InHgS (P4/mmm)

InHgS was modelled from InCuO (Cmme; itself made from Cu2O by substitution) by replacing O by S, then replacing Cu by Hg.

The geometry is from LDA (GPAW, 550 eV cutoff) under symmetry constraints. Single-point runs followed with r2SCAN (VASP). Values from the machine-learned potential PET-MAD-S 1.6 and PBE (VASP) follow a separate relaxation.

Computing times, on virtual CPUs of a shared server
Method | k-points | One run
LDA (GPAW) | 8×8×7 | 2.4 min on 4 CPUs
PBE (VASP) | 8×8×7 | not given
r2SCAN (VASP) | 8×8×7 | not given
PET-MAD-S 1.6 | n/a | under 1 s on 1 CPU
One run is the wall time to compute the 6-atom cell from scratch, at fixed geometry with those k-points, plus any analysis of its bands, orbitals and charges, which differs between methods.

The cell's proportions changed by 83% as it relaxed. A machine-learned potential finds that this structure, once disturbed, distorts and gains at least 256 meV per atom. The density of states is a broadened average over interpolated bands, and can be 20% or more from the value at the Fermi level itself. The formation energy's elemental references include the S8 molecule.

The crystal is tetragonal (P4/mmm). Its 6-atom cell in extended XYZ format, in Å:
6
Lattice="5.7682 -3.6674 0 5.7682 3.6674 0 0 0 3.6674" pbc="T T T"
S 5.768 1.834 0
S 5.768 -1.834 0
Hg 5.768 0 1.834
Hg 0 0 1.834
In 2.884 -1.834 0
In 2.884 1.834 0

At 0 K, PET-MAD-S 1.6 finds it unstable, with imaginary vibration at the zone centre (down to 51i cm⁻¹). In LDA it is unstable against its elements.

Property | Method and value
Formation energy (eV/atom) | LDA gives 0.060, PET-MAD-S 1.6 gives 0.091, PBE gives 0.119
Volume per atom (Å³) | LDA gives 25.86, PET-MAD-S 1.6 gives 27.65, PBE gives 29.31
Bulk modulus (GPa) | PET-MAD-S 1.6 gives 33
Density of states within 0.4 eV of E_F (states/eV per atom) | LDA gives 0.44, r2SCAN gives 0.39, PBE gives 0.44

It has no band gap in LDA. With 10×10×10 k-points in place of 8×8×7, LDA gives a density of states within 0.4 eV of E_F of 0.40 states/eV per atom.